Relaxed structures: InN

In InN, one In atom in 18 was replaced by Fe or W. All runs used one cell of 36 atoms, in which the atoms and the lattice relaxed.

Fe substituting for In in InN (P63mc), 1 in 18, spin-polarized, relaxed in r2SCAN (VASP):
{"group": "R3m", "cell": {"a": 10.597, "c": 17.104}, "sites": [["Fe", "3a", 0, 0, 0.8887], ["In", "3a", 0, 0, 0.2216], ["In", "3a", 0, 0, 0.5549], ["In", "9b", 0.2197, 0.1099, 0.7236], ["In", "9b", 0.22, 0.11, 0.0527], ["In", "9b", 0.2222, 0.4443, 0.0551], ["In", "18c", 0.0005, 0.3312, 0.8881], ["N", "3a", 0, 0, 0.0051], ["N", "3a", 0, 0, 0.348], ["N", "3a", 0, 0, 0.6806], ["N", "9b", 0.2069, 0.1034, 0.8515], ["N", "9b", 0.2216, 0.1108, 0.1798], ["N", "9b", 0.2218, 0.4436, 0.1816], ["N", "18c", 0.0012, 0.3338, 0.3483]]}

Fe substituting for In in InN (P63mc), 1 in 18, spin-polarized, relaxed in PBEsol (VASP):
{"group": "R3m", "cell": {"a": 10.556, "c": 17.069}, "sites": [["Fe", "3a", 0, 0, 0.8888], ["In", "3a", 0, 0, 0.2217], ["In", "3a", 0, 0, 0.555], ["In", "9b", 0.2197, 0.1098, 0.7238], ["In", "9b", 0.2197, 0.1099, 0.0527], ["In", "9b", 0.2221, 0.4443, 0.0551], ["In", "18c", 0.0004, 0.3311, 0.8882], ["N", "3a", 0, 0, 0.004], ["N", "3a", 0, 0, 0.3479], ["N", "3a", 0, 0, 0.6805], ["N", "9b", 0.2051, 0.1025, 0.8517], ["N", "9b", 0.2216, 0.1108, 0.1797], ["N", "9b", 0.2218, 0.4436, 0.1815], ["N", "18c", 0.0012, 0.3339, 0.3482]]}

W substituting for In in InN (P63mc), 1 in 18, relaxed in r2SCAN (VASP):
{"group": "R3m", "cell": {"a": 10.668, "c": 17.315}, "sites": [["In", "3a", 0, 0, 0.2224], ["In", "3a", 0, 0, 0.5555], ["In", "9b", 0.221, 0.1105, 0.3891], ["In", "9b", 0.221, 0.442, 0.7217], ["In", "9b", 0.2215, 0.1108, 0.7197], ["In", "18c", 0.0011, 0.3313, 0.2227], ["N", "3a", 0, 0, 0.3475], ["N", "3a", 0, 0, 0.6817], ["N", "3a", 0, 0, 0.9974], ["N", "9b", 0.1958, 0.0979, 0.8519], ["N", "9b", 0.2216, 0.1108, 0.5149], ["N", "9b", 0.2221, 0.111, 0.18], ["N", "18c", 0.0001, 0.3334, 0.6818], ["W", "3a", 0, 0, 0.8869]]}

W substituting for In in InN (P63mc), 1 in 18, relaxed in PBEsol (VASP):
{"group": "R3m", "cell": {"a": 10.626, "c": 17.268}, "sites": [["In", "3a", 0, 0, 0.2225], ["In", "3a", 0, 0, 0.5557], ["In", "9b", 0.221, 0.1105, 0.3891], ["In", "9b", 0.2212, 0.4423, 0.7218], ["In", "9b", 0.2216, 0.1108, 0.72], ["In", "18c", 0.0012, 0.3315, 0.2227], ["N", "3a", 0, 0, 0.3475], ["N", "3a", 0, 0, 0.6818], ["N", "3a", 0, 0, 0.9974], ["N", "9b", 0.1963, 0.0981, 0.8517], ["N", "9b", 0.2215, 0.1107, 0.5148], ["N", "9b", 0.2222, 0.1111, 0.18], ["N", "18c", 0.0002, 0.3335, 0.6817], ["W", "3a", 0, 0, 0.8868]]}
